Relaxed structures: TiNi3Zn2

Films of TiNi3Zn2 were cut with (110) or (101) faces. Each has the bulk's composition, and bare surfaces. Indices refer to the conventional cell of the ordered crystal (P4/mmm). On the tetragonal axes of the simpler crystal in which Ti and Zn aren't told apart, (110) is of the type {110} and (101) is of the type {301}. The in-plane lattice was held at the bulk's, and all atoms relaxed.

TiNi3Zn2 (P4/mmm), relaxed in r2SCAN (VASP):
{"group": "P4/mmm", "cell": {"a": 2.759, "c": 9.572}, "sites": [["Ni", "1d", 0.5, 0.5, 0.5], ["Ni", "2h", 0.5, 0.5, 0.1765], ["Ti", "1a", 0, 0, 0], ["Zn", "2g", 0, 0, 0.3396]]}

TiNi3Zn2 (P4/mmm), relaxed in PBEsol (VASP):
{"group": "P4/mmm", "cell": {"a": 2.722, "c": 9.693}, "sites": [["Ni", "1d", 0.5, 0.5, 0.5], ["Ni", "2h", 0.5, 0.5, 0.1754], ["Ti", "1a", 0, 0, 0], ["Zn", "2g", 0, 0, 0.3388]]}

The (110) surface of TiNi3Zn2 (P4/mmm), 7.7 Å film, relaxed in r2SCAN (VASP):
24
Lattice="9.5751 0 0 0 3.9014 0 0 0 18.7744" pbc="T T F"
Ti 0 1.951 6.159
Zn 3.198 1.951 6.432
Zn 6.377 1.951 6.432
Ni 1.581 0 6.546
Ni 7.994 0 6.546
Ni 4.788 0 6.741
Ti 0 0 8.314
Ni 1.472 1.951 8.358
Ni 4.788 1.951 8.421
Ni 8.103 1.951 8.358
Zn 3.126 0 8.489
Zn 6.449 0 8.489
Zn 3.126 1.951 10.286
Zn 6.449 1.951 10.286
Ni 1.472 0 10.416
Ni 4.788 0 10.353
Ni 8.103 0 10.416
Ti 0 1.951 10.46
Ni 4.788 1.951 12.034
Ni 1.581 1.951 12.228
Ni 7.994 1.951 12.228
Zn 3.198 0 12.342
Zn 6.377 0 12.342
Ti 0 0 12.616

The (110) surface of TiNi3Zn2 (P4/mmm), 7.7 Å film, relaxed in PBEsol (VASP):
24
Lattice="9.6932 0 0 0 3.8495 0 0 0 18.7744" pbc="T T F"
Ti 0 1.925 6.197
Zn 3.243 1.925 6.466
Zn 6.45 1.925 6.466
Ni 1.595 0 6.583
Ni 8.098 0 6.583
Ni 4.847 0 6.776
Ti 0 0 8.327
Ni 1.487 1.925 8.365
Ni 4.847 1.925 8.44
Ni 8.207 1.925 8.365
Zn 3.162 0 8.495
Zn 6.531 0 8.495
Ni 4.847 0 10.334
Zn 3.162 1.925 10.279
Zn 6.531 1.925 10.279
Ni 1.487 0 10.409
Ni 8.207 0 10.409
Ti 0 1.925 10.447
Ni 4.847 1.925 11.998
Ni 1.595 1.925 12.192
Ni 8.098 1.925 12.192
Zn 3.243 0 12.309
Zn 6.45 0 12.309
Ti 0 0 12.577

The (101) surface of TiNi3Zn2 (P4/mmm), 10.5 Å film, relaxed in r2SCAN (VASP):
24
Lattice="9.9643 0 0 0 2.7587 0 0 0 22.6381" pbc="T T F"
Zn 6.103 0 6.52
Ni 1.292 1.379 6.526
Ti 9.45 0 7.249
Ni 4.333 1.379 7.467
Ni 7.39 1.379 8.101
Zn 2.456 0 8.191
Ni 0.528 1.379 9.131
Zn 5.47 0 9.156
Ti 8.514 0 9.929
Ni 3.532 1.379 9.992
Zn 1.67 0 10.889
Ni 6.593 1.379 10.884
Zn 4.652 0 11.75
Ni 9.693 1.379 11.754
Ni 2.79 1.379 12.646
Ti 7.773 0 12.709
Zn 0.852 0 13.482
Ni 5.794 1.379 13.507
Zn 3.866 0 14.447
Ni 8.896 1.379 14.538
Ni 1.989 1.379 15.171
Ti 6.836 0 15.389
Zn 0.219 0 16.118
Ni 5.03 1.379 16.112

The (101) surface of TiNi3Zn2 (P4/mmm), 10.5 Å film, relaxed in PBEsol (VASP):
24
Lattice="10.0682 0 0 0 2.722 0 0 0 22.6381" pbc="T T F"
Zn 6.119 0 6.542
Ni 1.235 1.361 6.579
Ti 9.478 0 7.289
Ni 4.363 1.361 7.533
Ni 7.419 1.361 8.117
Zn 2.454 0 8.214
Ni 0.497 1.361 9.127
Zn 5.532 0 9.206
Ti 8.56 0 9.928
Ni 3.571 1.361 10.004
Zn 1.69 0 10.87
Ni 6.658 1.361 10.939
Ni 9.798 1.361 11.699
Zn 4.698 0 11.769
Ni 2.817 1.361 12.634
Ti 7.896 0 12.71
Zn 0.856 0 13.433
Ni 5.891 1.361 13.511
Zn 3.934 0 14.424
Ni 9.038 1.361 14.521
Ni 2.024 1.361 15.105
Ti 6.978 0 15.349
Zn 0.269 0 16.096
Ni 5.153 1.361 16.059
